Relaxed structures: Sc3Rh4Ga

In Sc3Rh4Ga, one Rh atom in 16 (8-fold site) was replaced by Cu or Pt. All runs used one cell of 32 atoms, in which the atoms and the lattice relaxed.

Cu substituting for Rh (8-fold site) in Sc3Rh4Ga (R-3m), 1 in 16, relaxed in r2SCAN:
{"group": "R3m", "cell": {"a": 8.907, "c": 21.897}, "sites": [["Cu", "3a", 0, 0, 0.1259], ["Ga", "3a", 0, 0, 0.5003], ["Ga", "9b", 0.1674, 0.3348, 0.8334], ["Rh", "3a", 0, 0, 0.3764], ["Rh", "3a", 0, 0, 0.6236], ["Rh", "3a", 0, 0, 0.875], ["Rh", "9b", 0, 0.5, 0.6236], ["Rh", "9b", 0, 0.5, 0.125], ["Rh", "9b", 0.0005, 0.5003, 0.8748], ["Rh", "9b", 0.1675, 0.335, 0.7097], ["Sc", "3a", 0, 0, 0.2466], ["Sc", "3a", 0, 0, 0.7546], ["Sc", "3a", 0, 0, 0.999], ["Sc", "9b", 0.0003, 0.5002, 0.7543], ["Sc", "9b", 0.0008, 0.5004, 0.2455], ["Sc", "9b", 0.1674, 0.3347, 0.3333]]}

Cu substituting for Rh (8-fold site) in Sc3Rh4Ga (R-3m), 1 in 16, relaxed in PBEsol:
{"group": "R3m", "cell": {"a": 8.847, "c": 21.751}, "sites": [["Cu", "3a", 0, 0, 0.874], ["Ga", "3a", 0, 0, 0.4997], ["Ga", "9b", 0.0015, 0.5007, 0.5], ["Rh", "3a", 0, 0, 0.125], ["Rh", "3a", 0, 0, 0.3762], ["Rh", "3a", 0, 0, 0.6237], ["Rh", "9b", 0, 0.5, 0.3763], ["Rh", "9b", 0.0015, 0.5008, 0.6238], ["Rh", "9b", 0.1667, 0.3334, 0.2083], ["Rh", "9b", 0.1668, 0.3337, 0.4585], ["Sc", "3a", 0, 0, 0.0009], ["Sc", "3a", 0, 0, 0.2457], ["Sc", "3a", 0, 0, 0.7532], ["Sc", "9b", 0.0013, 0.5006, 0.0001], ["Sc", "9b", 0.1669, 0.3338, 0.5793], ["Sc", "9b", 0.167, 0.3341, 0.0875]]}

Cu substituting for Rh (8-fold site) in Sc3Rh4Ga (R-3m), 1 in 16, relaxed in r2SCAN+SOC:
{"group": "R3m", "cell": {"a": 8.907, "c": 21.899}, "sites": [["Cu", "3a", 0, 0, 0.1259], ["Ga", "3a", 0, 0, 0.5001], ["Ga", "9b", 0.1672, 0.3343, 0.8334], ["Rh", "3a", 0, 0, 0.3764], ["Rh", "3a", 0, 0, 0.6236], ["Rh", "3a", 0, 0, 0.875], ["Rh", "9b", 0, 0.5, 0.6236], ["Rh", "9b", 0, 0.5, 0.125], ["Rh", "9b", 0.0005, 0.5003, 0.8748], ["Rh", "9b", 0.1675, 0.335, 0.7097], ["Sc", "3a", 0, 0, 0.2466], ["Sc", "3a", 0, 0, 0.7546], ["Sc", "3a", 0, 0, 0.9989], ["Sc", "9b", 0.0003, 0.5001, 0.7543], ["Sc", "9b", 0.0008, 0.5004, 0.2455], ["Sc", "9b", 0.1673, 0.3346, 0.3333]]}

Cu substituting for Rh (8-fold site) in Sc3Rh4Ga (R-3m), 1 in 16, relaxed in HSE06:
{"group": "R3m", "cell": {"a": 8.903, "c": 21.866}, "sites": [["Cu", "3a", 0, 0, 0.1261], ["Ga", "3a", 0, 0, 0.5005], ["Ga", "9b", 0.1668, 0.3336, 0.8335], ["Rh", "3a", 0, 0, 0.3762], ["Rh", "3a", 0, 0, 0.6238], ["Rh", "3a", 0, 0, 0.8751], ["Rh", "9b", 0, 0.5, 0.125], ["Rh", "9b", 0.0001, 0.5, 0.6237], ["Rh", "9b", 0.0002, 0.5001, 0.8748], ["Rh", "9b", 0.1674, 0.3347, 0.7095], ["Sc", "3a", 0, 0, 0.2471], ["Sc", "3a", 0, 0, 0.7544], ["Sc", "3a", 0, 0, 0.9989], ["Sc", "9b", 0.001, 0.5005, 0.2457], ["Sc", "9b", 0.167, 0.334, 0.0873], ["Sc", "9b", 0.1675, 0.335, 0.3332]]}

Pt substituting for Rh (8-fold site) in Sc3Rh4Ga (R-3m), 1 in 16, relaxed in r2SCAN:
{"group": "R3m", "cell": {"a": 8.921, "c": 21.91}, "sites": [["Ga", "3a", 0, 0, 0.5], ["Ga", "9b", 0.1685, 0.337, 0.8327], ["Pt", "3a", 0, 0, 0.8756], ["Rh", "3a", 0, 0, 0.1251], ["Rh", "3a", 0, 0, 0.3762], ["Rh", "3a", 0, 0, 0.624], ["Rh", "9b", 0, 0.5, 0.6237], ["Rh", "9b", 0, 0.5, 0.8748], ["Rh", "9b", 0.0001, 0.5, 0.3763], ["Rh", "9b", 0.1668, 0.3335, 0.4584], ["Sc", "3a", 0, 0, 0.0013], ["Sc", "3a", 0, 0, 0.2458], ["Sc", "3a", 0, 0, 0.7529], ["Sc", "9b", 0.0013, 0.5006, 0.0001], ["Sc", "9b", 0.0026, 0.5013, 0.2461], ["Sc", "9b", 0.1672, 0.3344, 0.0876]]}

Pt substituting for Rh (8-fold site) in Sc3Rh4Ga (R-3m), 1 in 16, relaxed in PBEsol:
{"group": "R3m", "cell": {"a": 8.863, "c": 21.765}, "sites": [["Ga", "3a", 0, 0, 0.5], ["Ga", "9b", 0.1685, 0.337, 0.8327], ["Pt", "3a", 0, 0, 0.8754], ["Rh", "3a", 0, 0, 0.1251], ["Rh", "3a", 0, 0, 0.3761], ["Rh", "3a", 0, 0, 0.6241], ["Rh", "9b", 0, 0.5, 0.8748], ["Rh", "9b", 0.0001, 0.5, 0.3762], ["Rh", "9b", 0.0002, 0.5001, 0.6238], ["Rh", "9b", 0.1668, 0.3336, 0.4584], ["Sc", "3a", 0, 0, 0.0013], ["Sc", "3a", 0, 0, 0.2461], ["Sc", "3a", 0, 0, 0.7526], ["Sc", "9b", 0.0013, 0.5006, 0.0001], ["Sc", "9b", 0.0026, 0.5013, 0.2463], ["Sc", "9b", 0.1672, 0.3344, 0.0874]]}

Pt substituting for Rh (8-fold site) in Sc3Rh4Ga (R-3m), 1 in 16, relaxed in r2SCAN+SOC:
{"group": "R3m", "cell": {"a": 8.921, "c": 21.907}, "sites": [["Ga", "3a", 0, 0, 0.5002], ["Ga", "9b", 0.1685, 0.3371, 0.8327], ["Pt", "3a", 0, 0, 0.8755], ["Rh", "3a", 0, 0, 0.1251], ["Rh", "3a", 0, 0, 0.3763], ["Rh", "3a", 0, 0, 0.6239], ["Rh", "9b", 0, 0.5, 0.3763], ["Rh", "9b", 0, 0.5, 0.8748], ["Rh", "9b", 0.0001, 0.5, 0.6237], ["Rh", "9b", 0.1668, 0.3336, 0.4584], ["Sc", "3a", 0, 0, 0.0013], ["Sc", "3a", 0, 0, 0.2458], ["Sc", "3a", 0, 0, 0.7528], ["Sc", "9b", 0.0011, 0.5005, 0], ["Sc", "9b", 0.0026, 0.5013, 0.2461], ["Sc", "9b", 0.1671, 0.3343, 0.0876]]}

Pt substituting for Rh (8-fold site) in Sc3Rh4Ga (R-3m), 1 in 16, relaxed in HSE06:
{"group": "R3m", "cell": {"a": 8.908, "c": 21.895}, "sites": [["Ga", "3a", 0, 0, 0.5001], ["Ga", "9b", 0.1685, 0.337, 0.8327], ["Pt", "3a", 0, 0, 0.8754], ["Rh", "3a", 0, 0, 0.1251], ["Rh", "3a", 0, 0, 0.3761], ["Rh", "3a", 0, 0, 0.6241], ["Rh", "9b", 0, 0.5, 0.3762], ["Rh", "9b", 0.0001, 0.5, 0.8748], ["Rh", "9b", 0.0003, 0.5002, 0.6238], ["Rh", "9b", 0.1668, 0.3336, 0.4585], ["Sc", "3a", 0, 0, 0.0013], ["Sc", "3a", 0, 0, 0.246], ["Sc", "3a", 0, 0, 0.7525], ["Sc", "9b", 0.0013, 0.5007, 0.0001], ["Sc", "9b", 0.0029, 0.5014, 0.2463], ["Sc", "9b", 0.1672, 0.3343, 0.0875]]}
